Hexagonal Hf6NiGa2 from first principles

The starting structure is a calculated one from the Open Quantum Materials Database.

r2SCAN: meta-GGA DFT (VASP), gave the structure
PBEsol: plane-wave DFT (VASP), relaxed for itself
PET-OMat-S: machine-learned potential, relaxed for itself
BLYP: plane-wave DFT (Quantum ESPRESSO), at the r2SCAN geometry

Computing times, on virtual CPUs of a shared Intel Xeon server
Method | k-points | One run
r2SCAN (VASP) | 5×5×10 | not given
r2SCAN (GPAW) | 5×5×10 | 5.4 min on 8 CPUs
PBEsol (VASP) | 5×5×10 | not given
BLYP (Quantum ESPRESSO) | 5×5×10 | not given
LAK (VASP) | 5×5×10 | not given
PET-OMat-S | n/a | under 1 s on 1 CPU
PBEsol+DMFT (w2dynamics) | 10×6×6 | not given
One run is the wall time to compute the 9-atom cell from scratch, at fixed geometry with those k-points, plus any analysis of its bands, orbitals and charges, which differs between methods. DMFT's k-points and times are for primitive cells, which can have fewer atoms, and one run covers its bands and all the iterations of its loop.

The properties listed below are for a state with no moment on Ni. The density of states is a broadened average over interpolated bands, and can be 20% or more from the value at the Fermi level itself. The k-mesh alone can make changes of about 3% in the density of states, so its trend here is hardly resolved.

Property | r2SCAN | PBEsol | PET-OMat-S | BLYP
Formation energy (eV/atom) | −0.431 | −0.415 | −0.384 | n/a
Bulk modulus (GPa) | n/a | 131 | 115 | n/a
Density of states within 0.4 eV of E_F (states/eV per atom) | 0.90 | 0.95 | n/a | 1.00
Shear modulus (GPa) | n/a | 67 | 51 | n/a

At 0 K, PET-OMat-S finds no imaginary vibration in a supercell of 36 atoms.

data_Hf6NiGa2
_symmetry_space_group_name_H-M 'P-62m'
_symmetry_Int_Tables_number 189
_cell_length_a 7.696
_cell_length_b 7.696
_cell_length_c 3.345
_cell_angle_alpha 90
_cell_angle_beta 90
_cell_angle_gamma 120
loop_
_atom_site_label
_atom_site_fract_x
_atom_site_fract_y
_atom_site_fract_z
Ni1 0 0 0
Ga1 0.3333 0.6667 0.5
Hf1 0 0.4021 0
Hf2 0 0.7479 0.5